Computed properties of Al5N3As2 (C2)

This crystal was built from In5P3As2 (C2; itself made from InP by substitution) by replacing P by N, then replacing In by Al.

The geometry is from r2SCAN (our DFT code, 500 eV cutoff) under symmetry constraints. Single-point runs followed with the hybrid HSE06 (our DFT code). Values from PBEsol (our DFT code) follow a separate relaxation.

Computing times, on virtual CPUs of a shared AMD EPYC server
Method | k-points | One run
r2SCAN (our DFT code) | 6×6×4 | 68 s on 1 CPU
r2SCAN (VASP) | 6×6×4 | not given
PBEsol (our DFT code) | 6×6×4 | 32 s on 1 CPU
r2SCAN+D3(BJ)-ATM+SOC (our DFT code) | 6×6×4 | 2 min on 1 CPU
TASK (GPAW) | 6×6×4 | not given
Hartree-Fock (our DFT code) | 3×3×2 | 58 s on 1 CPU
HSE06 (our DFT code) | 3×3×2 | 41 s on 1 CPU
One run is the wall time to compute the 10-atom cell from scratch, at fixed geometry with those k-points, plus any analysis of its bands, orbitals and charges, which differs between methods. Semilocal runs correct the energies, forces and stresses of HSE06 (our DFT code) for a coarse k-mesh, and a single run's time leaves them out.

The HSE06 k-mesh is coarse, which can put its gap about 0.1 eV off.

The crystal is monoclinic (C2). Its primitive cell in POSCAR format:
Al5N3As2
1.0
5.4875 -2.4338 -0.0152
5.4875 2.4338 -0.0152
-5.5032 0 5.3716
N As Al
3 2 5
Direct
0.3429 0.2417 0.4088
0.7583 0.6571 0.5912
0.5572 0.4428 0
0.1439 0.0403 0.7882
0.9597 0.8561 0.2118
0.9941 0.3768 0.132
0.6935 0.3065 0.5
0.6232 0.0059 0.868
0.4649 0.7878 0.309
0.2122 0.5351 0.691

Band gap (eV): r2SCAN gives 1.43, HSE06 gives 1.74, PBEsol gives 0.84
Formation energy (eV/atom): r2SCAN gives −0.945, PBEsol gives −0.816
Volume per atom (Å³): r2SCAN gives 14.31, PBEsol gives 14.27
Bulk modulus (GPa): PBEsol gives 129

In r2SCAN the gap is indirect; the valence edge is mainly As p. Hartree-Fock typically makes a semiconductor's gap 5.9 eV too wide. Hartree-Fock in our DFT code disagrees on the band gap, giving 7.46 eV.

At 0 K, PBEsol finds no imaginary vibration at the zone centre.